Relaxed structures: PbZrO3

One point defect at a time was put into PbZrO3: O vacancy (site 1 of 2); Pb-on-Zr antisite; O interstitial. The perfect cell has 30 atoms. Its lattice was held, and the atoms relaxed.

A neutral O vacancy (site 1 of 2) in PbZrO3 (Imma), 30-atom cell, relaxed in HSE06:
{"group": "Imm2", "cell": {"a": 8.181, "b": 17.536, "c": 5.881}, "sites": [["O", "2b", 0, 0.5, 0.22], ["O", "4d", 0, 0.1762, 0.205], ["O", "4d", 0, 0.343, 0.7067], ["O", "8e", 0.2265, 0.0869, 0.9755], ["O", "8e", 0.2338, 0.2548, 0.4722], ["O", "8e", 0.2491, 0.4213, 0.9797], ["Pb", "2a", 0, 0, 0.3448], ["Pb", "2b", 0, 0.5, 0.8139], ["Pb", "4d", 0, 0.1555, 0.8015], ["Pb", "4d", 0, 0.319, 0.303], ["Zr", "4c", 0.2452, 0.5, 0.2637], ["Zr", "8e", 0.2487, 0.3342, 0.7561]]}

A neutral O vacancy (site 1 of 2) in PbZrO3 (Imma), 30-atom cell, relaxed in PBEsol (doubtful: this method may have relaxed the cell to another structure than the given one):
{"group": "Imm2", "cell": {"a": 8.157, "b": 17.476, "c": 5.871}, "sites": [["O", "2b", 0, 0.5, 0.161], ["O", "4d", 0, 0.1689, 0.183], ["O", "4d", 0, 0.3457, 0.804], ["O", "8e", 0.2081, 0.0804, 0.4921], ["O", "8e", 0.2135, 0.2534, 0.4899], ["O", "8e", 0.2236, 0.4158, 0.4882], ["Pb", "2a", 0, 0, 0.2707], ["Pb", "2b", 0, 0.5, 0.7438], ["Pb", "4d", 0, 0.1463, 0.7706], ["Pb", "4d", 0, 0.3233, 0.2849], ["Zr", "4c", 0.2394, 0.5, 0.2483], ["Zr", "8e", 0.2486, 0.3326, 0.7587]]}

A neutral O vacancy (site 1 of 2) in PbZrO3 (Imma), 30-atom cell, relaxed in r2SCAN:
{"group": "Imm2", "cell": {"a": 8.196, "b": 17.572, "c": 5.896}, "sites": [["O", "2b", 0, 0.5, 0.2202], ["O", "4d", 0, 0.1766, 0.2039], ["O", "4d", 0, 0.3438, 0.7065], ["O", "8e", 0.2257, 0.087, 0.9763], ["O", "8e", 0.2332, 0.2552, 0.472], ["O", "8e", 0.2495, 0.4213, 0.9806], ["Pb", "2a", 0, 0, 0.3435], ["Pb", "2b", 0, 0.5, 0.8123], ["Pb", "4d", 0, 0.156, 0.8004], ["Pb", "4d", 0, 0.3197, 0.3019], ["Zr", "4c", 0.2457, 0.5, 0.2644], ["Zr", "8e", 0.2489, 0.3341, 0.7566]]}

A neutral O vacancy (site 1 of 2) in PbZrO3 (Imma), 30-atom cell, relaxed in r2SCAN+rVV10:
{"group": "Imm2", "cell": {"a": 8.17, "b": 17.51, "c": 5.883}, "sites": [["O", "2a", 0, 0, 0.7787], ["O", "4d", 0, 0.1556, 0.2941], ["O", "4d", 0, 0.3228, 0.796], ["O", "8e", 0.2247, 0.4129, 0.0228], ["O", "8e", 0.2331, 0.2447, 0.5273], ["O", "8e", 0.2498, 0.0787, 0.0187], ["Pb", "2a", 0, 0, 0.1884], ["Pb", "2b", 0, 0.5, 0.6589], ["Pb", "4d", 0, 0.1797, 0.6997], ["Pb", "4d", 0, 0.3434, 0.2015], ["Zr", "4c", 0.2466, 0, 0.7353], ["Zr", "8e", 0.249, 0.1659, 0.2433]]}

A neutral Pb-on-Zr antisite in PbZrO3 (Imma), 30-atom cell, relaxed in HSE06:
{"group": "C2/m", "cell": {"a": 10.076, "b": 17.536, "c": 5.881, "beta": 125.71}, "sites": [["O", "4i", 0.2462, 0, 0.3252], ["O", "8j", 0.0445, 0.0832, 0.7939], ["O", "8j", 0.0455, 0.2493, 0.7962], ["O", "8j", 0.0508, 0.4151, 0.8055], ["O", "8j", 0.2499, 0.1685, 0.6765], ["Pb", "2d", 0, 0.5, 0.5], ["Pb", "4i", 0.2487, 0, 0.7702], ["Pb", "8j", 0.2492, 0.1682, 0.2289], ["Zr", "2a", 0, 0, 0], ["Zr", "4g", 0, 0.3324, 0], ["Zr", "4h", 0, 0.1661, 0.5]]}

A neutral Pb-on-Zr antisite in PbZrO3 (Imma), 30-atom cell, relaxed in PBEsol:
{"group": "C2/m", "cell": {"a": 10.05, "b": 17.476, "c": 5.871, "beta": 125.74}, "sites": [["O", "4i", 0.245, 0, 0.3308], ["O", "8j", 0.0456, 0.0833, 0.795], ["O", "8j", 0.0468, 0.2492, 0.7975], ["O", "8j", 0.0538, 0.4146, 0.8095], ["O", "8j", 0.2499, 0.169, 0.6715], ["Pb", "2d", 0, 0.5, 0.5], ["Pb", "4i", 0.2479, 0, 0.7683], ["Pb", "8j", 0.2489, 0.1685, 0.2311], ["Zr", "2a", 0, 0, 0], ["Zr", "4g", 0, 0.3321, 0], ["Zr", "4h", 0, 0.166, 0.5]]}

A neutral Pb-on-Zr antisite in PbZrO3 (Imma), 30-atom cell, relaxed in r2SCAN:
{"group": "C2/m", "cell": {"a": 10.096, "b": 17.572, "c": 5.896, "beta": 125.73}, "sites": [["O", "4i", 0.2457, 0, 0.328], ["O", "8j", 0.0454, 0.0833, 0.795], ["O", "8j", 0.0465, 0.2492, 0.7971], ["O", "8j", 0.0522, 0.4149, 0.8073], ["O", "8j", 0.2499, 0.1685, 0.6738], ["Pb", "2d", 0, 0.5, 0.5], ["Pb", "4i", 0.2489, 0, 0.7699], ["Pb", "8j", 0.2493, 0.1681, 0.2301], ["Zr", "2a", 0, 0, 0], ["Zr", "4g", 0, 0.3321, 0], ["Zr", "4h", 0, 0.166, 0.5]]}

A neutral Pb-on-Zr antisite in PbZrO3 (Imma), 30-atom cell, relaxed in r2SCAN+rVV10:
{"group": "C2/m", "cell": {"a": 10.068, "b": 17.51, "c": 5.883, "beta": 125.76}, "sites": [["O", "4i", 0.2459, 0, 0.3292], ["O", "8j", 0.0458, 0.0833, 0.7955], ["O", "8j", 0.0469, 0.2493, 0.7975], ["O", "8j", 0.0524, 0.415, 0.8073], ["O", "8j", 0.2499, 0.1684, 0.6726], ["Pb", "2d", 0, 0.5, 0.5], ["Pb", "4i", 0.249, 0, 0.769], ["Pb", "8j", 0.2493, 0.1678, 0.2312], ["Zr", "2a", 0, 0, 0], ["Zr", "4g", 0, 0.3321, 0], ["Zr", "4h", 0, 0.1661, 0.5]]}

A neutral O interstitial in PbZrO3 (Imma), 30-atom cell, spin-polarized, relaxed in HSE06:
{"group": "C2/m", "cell": {"a": 10.076, "b": 17.536, "c": 5.881, "beta": 125.71}, "sites": [["O", "2a", 0, 0, 0], ["O", "4i", 0.2495, 0, 0.674], ["O", "8j", 0.0343, 0.4148, 0.7906], ["O", "8j", 0.041, 0.25, 0.7943], ["O", "8j", 0.0479, 0.0898, 0.7749], ["O", "8j", 0.2499, 0.3389, 0.6831], ["Pb", "4i", 0.2149, 0.5, 0.705], ["Pb", "8j", 0.2456, 0.3365, 0.2277], ["Zr", "2b", 0, 0.5, 0], ["Zr", "2c", 0, 0, 0.5], ["Zr", "4g", 0, 0.1649, 0], ["Zr", "4h", 0, 0.3293, 0.5]]}

A neutral O interstitial in PbZrO3 (Imma), 30-atom cell, spin-polarized, relaxed in PBEsol:
{"group": "C2/m", "cell": {"a": 10.05, "b": 17.476, "c": 5.871, "beta": 125.74}, "sites": [["O", "2a", 0, 0, 0], ["O", "4i", 0.2494, 0, 0.6692], ["O", "8j", 0.0363, 0.4139, 0.7942], ["O", "8j", 0.0409, 0.2497, 0.7966], ["O", "8j", 0.0547, 0.0913, 0.7753], ["O", "8j", 0.2499, 0.34, 0.6773], ["Pb", "4i", 0.2173, 0.5, 0.7104], ["Pb", "8j", 0.2418, 0.3353, 0.2283], ["Zr", "2b", 0, 0.5, 0], ["Zr", "2c", 0, 0, 0.5], ["Zr", "4g", 0, 0.1621, 0], ["Zr", "4h", 0, 0.3289, 0.5]]}

A neutral O interstitial in PbZrO3 (Imma), 30-atom cell, spin-polarized, relaxed in r2SCAN:
{"group": "C2/m", "cell": {"a": 10.096, "b": 17.572, "c": 5.896, "beta": 125.73}, "sites": [["O", "2a", 0, 0, 0], ["O", "4i", 0.2493, 0, 0.6706], ["O", "8j", 0.0359, 0.4142, 0.7938], ["O", "8j", 0.0411, 0.2499, 0.7954], ["O", "8j", 0.0514, 0.0906, 0.7749], ["O", "8j", 0.25, 0.1601, 0.3195], ["Pb", "4i", 0.2174, 0.5, 0.7091], ["Pb", "8j", 0.2436, 0.3362, 0.2276], ["Zr", "2b", 0, 0.5, 0], ["Zr", "2c", 0, 0, 0.5], ["Zr", "4g", 0, 0.1639, 0], ["Zr", "4h", 0, 0.3292, 0.5]]}

A neutral O interstitial in PbZrO3 (Imma), 30-atom cell, spin-polarized, relaxed in r2SCAN+rVV10:
{"group": "C2/m", "cell": {"a": 10.068, "b": 17.51, "c": 5.883, "beta": 125.76}, "sites": [["O", "2c", 0, 0, 0.5], ["O", "4i", 0.2493, 0, 0.1689], ["O", "8j", 0.0364, 0.4139, 0.2947], ["O", "8j", 0.0413, 0.2497, 0.2959], ["O", "8j", 0.0533, 0.0906, 0.2764], ["O", "8j", 0.25, 0.3401, 0.1789], ["Pb", "4i", 0.2172, 0.5, 0.21], ["Pb", "8j", 0.243, 0.3358, 0.7282], ["Zr", "2a", 0, 0, 0], ["Zr", "2d", 0, 0.5, 0.5], ["Zr", "4g", 0, 0.3291, 0], ["Zr", "4h", 0, 0.1633, 0.5]]}
